Relaxed structures: HfZrCS

In HfZrCS, one C atom in 8 was replaced by N, F or Ge. All runs used one cell of 32 atoms, in which the atoms and the lattice relaxed.

HfZrCS (P-6m2), relaxed in r2SCAN+SOC:
{"group": "P-6m2", "cell": {"a": 3.402, "c": 12.11}, "sites": [["C", "2h", "1/3", "2/3", 0.2556], ["Hf", "2i", "2/3", "1/3", 0.3508], ["S", "1b", 0, 0, 0.5], ["S", "1e", "2/3", "1/3", 0], ["Zr", "2g", 0, 0, 0.151]]}

N substituting for C in HfZrCS (P-6m2), 1 in 8, relaxed in r2SCAN:
{"group": "P3m1", "cell": {"a": 6.798, "c": 12.085}, "sites": [["C", "1a", 0, 0, 0.7446], ["C", "3d", 0.0001, 0.5001, 0.2554], ["C", "3d", 0.5, 0, 0.7445], ["Hf", "1c", "2/3", "1/3", 0.351], ["Hf", "1c", "2/3", "1/3", 0.6493], ["Hf", "3d", 0.1665, 0.3329, 0.6491], ["Hf", "3d", 0.1673, 0.3346, 0.3497], ["N", "1a", 0, 0, 0.2574], ["S", "1b", "1/3", "2/3", 0.498], ["S", "1c", "2/3", "1/3", 0.0022], ["S", "3d", 0.1662, 0.3325, 0.0005], ["S", "3d", 0.3325, 0.1662, 0.4993], ["Zr", "1b", "1/3", "2/3", 0.1503], ["Zr", "1b", "1/3", "2/3", 0.849], ["Zr", "3d", 0.333, 0.1665, 0.8494], ["Zr", "3d", 0.3343, 0.1671, 0.1515]]}

N substituting for C in HfZrCS (P-6m2), 1 in 8, relaxed in PBEsol:
{"group": "P3m1", "cell": {"a": 6.723, "c": 12.008}, "sites": [["C", "1a", 0, 0, 0.7454], ["C", "3d", 0.0001, 0.5, 0.2546], ["C", "3d", 0.5, 0, 0.7453], ["Hf", "1c", "2/3", "1/3", 0.3517], ["Hf", "1c", "2/3", "1/3", 0.6483], ["Hf", "3d", 0.1665, 0.333, 0.6482], ["Hf", "3d", 0.1668, 0.3337, 0.3506], ["N", "1a", 0, 0, 0.2559], ["S", "1b", "1/3", "2/3", 0.4982], ["S", "1c", "2/3", "1/3", 0.0021], ["S", "3d", 0.1663, 0.3327, 0.0004], ["S", "3d", 0.3326, 0.1663, 0.4994], ["Zr", "1b", "1/3", "2/3", 0.1496], ["Zr", "1b", "1/3", "2/3", 0.8501], ["Zr", "3d", 0.3331, 0.1666, 0.8504], ["Zr", "3d", 0.3332, 0.1666, 0.1506]]}

N substituting for C in HfZrCS (P-6m2), 1 in 8, relaxed in r2SCAN+SOC:
{"group": "P3m1", "cell": {"a": 6.796, "c": 12.083}, "sites": [["C", "1a", 0, 0, 0.7444], ["C", "3d", 0.0001, 0.5, 0.2556], ["C", "3d", 0.5, 0, 0.7443], ["Hf", "1c", "2/3", "1/3", 0.3511], ["Hf", "1c", "2/3", "1/3", 0.6492], ["Hf", "3d", 0.1665, 0.3329, 0.649], ["Hf", "3d", 0.1673, 0.3346, 0.3498], ["N", "1a", 0, 0, 0.2575], ["S", "1b", "1/3", "2/3", 0.498], ["S", "1c", "2/3", "1/3", 0.0022], ["S", "3d", 0.1662, 0.3325, 0.0005], ["S", "3d", 0.3325, 0.1662, 0.4993], ["Zr", "1b", "1/3", "2/3", 0.1504], ["Zr", "1b", "1/3", "2/3", 0.849], ["Zr", "3d", 0.333, 0.1665, 0.8494], ["Zr", "3d", 0.3343, 0.1671, 0.1516]]}

N substituting for C in HfZrCS (P-6m2), 1 in 8, relaxed in HSE06:
{"group": "P3m1", "cell": {"a": 6.768, "c": 12.07}, "sites": [["C", "1a", 0, 0, 0.746], ["C", "3d", 0.0001, 0.5001, 0.2541], ["C", "3d", 0.5, 0, 0.7458], ["Hf", "1c", "2/3", "1/3", 0.3506], ["Hf", "1c", "2/3", "1/3", 0.6497], ["Hf", "3d", 0.1665, 0.333, 0.6495], ["Hf", "3d", 0.1672, 0.3344, 0.3493], ["N", "1a", 0, 0, 0.2559], ["S", "1b", "1/3", "2/3", 0.4981], ["S", "1c", "2/3", "1/3", 0.0022], ["S", "3d", 0.1663, 0.3325, 0.0005], ["S", "3d", 0.3325, 0.1662, 0.4993], ["Zr", "1b", "1/3", "2/3", 0.1499], ["Zr", "1b", "1/3", "2/3", 0.8495], ["Zr", "3d", 0.333, 0.1665, 0.8499], ["Zr", "3d", 0.3342, 0.1671, 0.151]]}

Ge substituting for C in HfZrCS (P-6m2), 1 in 8, relaxed in r2SCAN:
{"group": "P3m1", "cell": {"a": 6.908, "c": 12.162}, "sites": [["C", "1a", 0, 0, 0.7446], ["C", "3d", 0.5, 0, 0.7447], ["C", "3d", 0.5003, 0.0006, 0.2554], ["Ge", "1a", 0, 0, 0.2538], ["Hf", "1c", "2/3", "1/3", 0.3518], ["Hf", "1c", "2/3", "1/3", 0.6503], ["Hf", "3d", 0.1657, 0.3314, 0.6509], ["Hf", "3d", 0.1817, 0.3634, 0.3574], ["S", "1b", "1/3", "2/3", 0.509], ["S", "1c", "2/3", "1/3", 0.991], ["S", "3d", 0.1679, 0.3357, 0.9985], ["S", "3d", 0.3357, 0.1679, 0.5016], ["Zr", "1b", "1/3", "2/3", 0.1492], ["Zr", "1b", "1/3", "2/3", 0.8483], ["Zr", "3d", 0.3312, 0.1656, 0.8477], ["Zr", "3d", 0.3611, 0.1805, 0.1445]]}

Ge substituting for C in HfZrCS (P-6m2), 1 in 8, relaxed in PBEsol:
{"group": "P3m1", "cell": {"a": 6.833, "c": 12.071}, "sites": [["C", "1a", 0, 0, 0.7454], ["C", "3d", 0, 0.5, 0.7455], ["C", "3d", 0.5002, 0.0004, 0.2545], ["Ge", "1a", 0, 0, 0.2533], ["Hf", "1c", "2/3", "1/3", 0.3525], ["Hf", "1c", "2/3", "1/3", 0.6495], ["Hf", "3d", 0.1658, 0.3316, 0.6501], ["Hf", "3d", 0.1813, 0.3626, 0.3585], ["S", "1b", "1/3", "2/3", 0.5093], ["S", "1c", "2/3", "1/3", 0.991], ["S", "3d", 0.1677, 0.3354, 0.9987], ["S", "3d", 0.3354, 0.1677, 0.5013], ["Zr", "1b", "1/3", "2/3", 0.1485], ["Zr", "1b", "1/3", "2/3", 0.8493], ["Zr", "3d", 0.3315, 0.1657, 0.8486], ["Zr", "3d", 0.3605, 0.1802, 0.1432]]}

Ge substituting for C in HfZrCS (P-6m2), 1 in 8, relaxed in r2SCAN+SOC:
{"group": "P3m1", "cell": {"a": 6.905, "c": 12.158}, "sites": [["C", "1a", 0, 0, 0.7444], ["C", "3d", 0.5, 0, 0.7445], ["C", "3d", 0.5003, 0.0006, 0.2555], ["Ge", "1a", 0, 0, 0.254], ["Hf", "1c", "2/3", "1/3", 0.3519], ["Hf", "1c", "2/3", "1/3", 0.6502], ["Hf", "3d", 0.1657, 0.3314, 0.6508], ["Hf", "3d", 0.1817, 0.3634, 0.3575], ["S", "1b", "1/3", "2/3", 0.509], ["S", "1c", "2/3", "1/3", 0.991], ["S", "3d", 0.1679, 0.3357, 0.9985], ["S", "3d", 0.3357, 0.1679, 0.5016], ["Zr", "1b", "1/3", "2/3", 0.1493], ["Zr", "1b", "1/3", "2/3", 0.8483], ["Zr", "3d", 0.3312, 0.1656, 0.8477], ["Zr", "3d", 0.361, 0.1805, 0.1445]]}

Ge substituting for C in HfZrCS (P-6m2), 1 in 8, relaxed in HSE06:
{"group": "P3m1", "cell": {"a": 6.88, "c": 12.141}, "sites": [["C", "1a", 0, 0, 0.7459], ["C", "3d", 0.5, 0, 0.746], ["C", "3d", 0.5003, 0.0005, 0.2541], ["Ge", "1a", 0, 0, 0.2523], ["Hf", "1c", "2/3", "1/3", 0.3515], ["Hf", "1c", "2/3", "1/3", 0.6507], ["Hf", "3d", 0.1657, 0.3315, 0.6513], ["Hf", "3d", 0.1814, 0.3627, 0.3571], ["S", "1b", "1/3", "2/3", 0.5089], ["S", "1c", "2/3", "1/3", 0.991], ["S", "3d", 0.1679, 0.3357, 0.9985], ["S", "3d", 0.3356, 0.1678, 0.5015], ["Zr", "1b", "1/3", "2/3", 0.1487], ["Zr", "1b", "1/3", "2/3", 0.8489], ["Zr", "3d", 0.3312, 0.1656, 0.8483], ["Zr", "3d", 0.3615, 0.1807, 0.1439]]}
